Crystal record: Ca2Ir2Ni (Immm)

The starting structure is a calculated one from the Alexandria database (agm002331169).

VASP relaxed the cell in r2SCAN, with PBE PAW potentials (Ca_sv, Ni, Ir), a 450 eV cutoff, Gaussian smearing of 0.1 eV. That geometry also served for the hybrid HSE06 (VASP). A copy was also relaxed with PBEsol (VASP) and the machine-learned potential PET-OMat-S.

Computing times, on virtual CPUs of a shared Intel Xeon server
Method | k-points | One run
r2SCAN (VASP) | 11×11×11 | not given
PBEsol (VASP) | 11×11×11 | not given
v2-sregTM (VASP) | 11×11×11 | not given
r2SCAN+rVV10 (VASP) | 11×11×11 | not given
HSE06 (VASP) | 10×10×10 | not given
PET-OMat-S | n/a | under 1 s on 1 CPU
PBEsol+DMFT (w2dynamics) | 8×8×8 | 8.1 min on 8 CPUs
One run is the wall time to compute the 5-atom cell from scratch, at fixed geometry with those k-points, plus any analysis of its bands, orbitals and charges, which differs between methods. HSE06 (VASP) takes its exact exchange from every second k-point along each axis. DMFT's k-points and times are for primitive cells, which can have fewer atoms, and one run covers its bands and all the iterations of its loop.

The properties listed below are for a state with no moment on Ni. HSE06 tends to make a metal's bands too wide and its moments too large, so a GGA is often nearer to measurement. The density of states is a broadened average over interpolated bands, and can be 20% or more from the value at the Fermi level itself.

The crystal is orthorhombic (Immm). Its primitive cell in JSON:
{"lattice_angstrom": [[-2.1884, 2.4926, 4.5259], [2.1884, -2.4926, 4.5259], [2.1884, 2.4926, -4.5259]], "species": ["Ca", "Ca", "Ni", "Ir", "Ir"], "fractional": [[0.3061, 0.3061, 0.0], [0.6939, 0.6939, 0.0], [0.0, 0.5, 0.5], [0.2536, 0.0, 0.2536], [0.7464, 0.0, 0.7464]]}

Formation energy (eV/atom): r2SCAN gives −0.410, PBEsol gives −0.308, PET-OMat-S gives −0.339
Volume per atom (Å³): r2SCAN gives 19.75, PBEsol gives 19.30, PET-OMat-S gives 20.19
Bulk modulus (GPa): PET-OMat-S gives 97
Density of states at E_F (states/eV per atom): r2SCAN gives 0.49, HSE06 gives 0.30, PBEsol gives 0.57
Shear modulus (GPa): PET-OMat-S gives 39
Debye temperature from elasticity (K): PET-OMat-S gives 262

It has no band gap in r2SCAN, and the states at the Fermi level are mainly Ir d and Ni d. It has none in HSE06 either. Dynamical mean-field theory (PBEsol+DMFT in w2dynamics; U = 8.5 eV and J = 0.93 eV on Ni d) describes the paramagnet at 600 K. Such results depend on U and J. The paramagnet is a Fermi liquid. It has a mass enhancement of 1.2 and no large unscreened d moment.

At 0 K, PBEsol finds no imaginary vibration at the zone centre.